Computed properties of SrOs2O6 (P-31m)

This crystal was modelled from SrRu2O6 (P-31m) by replacing Ru by Os.

r2SCAN: meta-GGA DFT (our DFT code), gave the structure
PBEsol: plane-wave DFT (VASP), relaxed for itself
RPA@r2SCAN: random-phase approximation (VASP), at the r2SCAN geometry
MACE-MPA-0: machine-learned potential, relaxed for itself

Computing times, on virtual CPUs of a shared AMD EPYC server
Method | k-points | One run
r2SCAN (our DFT code) | 5×5×5 | 21 s on 1 CPU
r2SCAN (VASP) | 5×5×5 | not given
PBEsol (VASP) | 5×5×5 | not given
revTPSS (VASP) | 5×5×5 | not given
HSE06 (VASP) | 3×3×3 | not given
HISS (our DFT code) | 3×3×3 | 32 s on 1 CPU
RPA@r2SCAN (VASP) | n/a | not given
MACE-MPA-0 | n/a | under 1 s on 1 CPU
One run is the wall time to compute the 9-atom cell from scratch, at fixed geometry with those k-points, plus any analysis of its bands, orbitals and charges, which differs between methods. Semilocal runs correct the energies, forces and stresses of HSE06 (VASP) and HISS (our DFT code) for a coarse k-mesh, and a single run's time leaves them out. The RPA's time for a cell covers about twenty starts of its program, on the primitive cell and several k-meshes, which count as one run.

The RPA's numerical error is about 5 meV per atom in a crystal with a clear gap and 15 in one without, or at times three times that, so it doesn't resolve smaller differences.

Property | r2SCAN | PBEsol | RPA@r2SCAN | MACE-MPA-0
Formation energy (eV/atom) | −1.597 | −1.517 | −1.486 | −1.667
Volume per atom (Å³) | 13.89 | 13.88 | n/a | 14.67
Bulk modulus (GPa) | n/a | 100 | n/a | 83
Shear modulus (GPa) | n/a | 36 | n/a | 33
Debye temperature from elasticity (K) | n/a | 304 | n/a | 295

It has no band gap in r2SCAN. It has none in HISS either.

At 0 K, r2SCAN finds no imaginary vibration at the zone centre.

{"space_group": "P-31m (No. 162)", "abc_angstrom": [5.305, 5.305, 5.129], "angles": [90, 90, 120], "sites": [["O", "6k", 0, 0.3806, 0.3011], ["Sr", "1a", 0, 0, 0], ["Os", "2d", 0.3333, 0.6667, 0.5]]}

Sr has 6 O at 2.54 Å; Os has 6 O at 1.95 Å.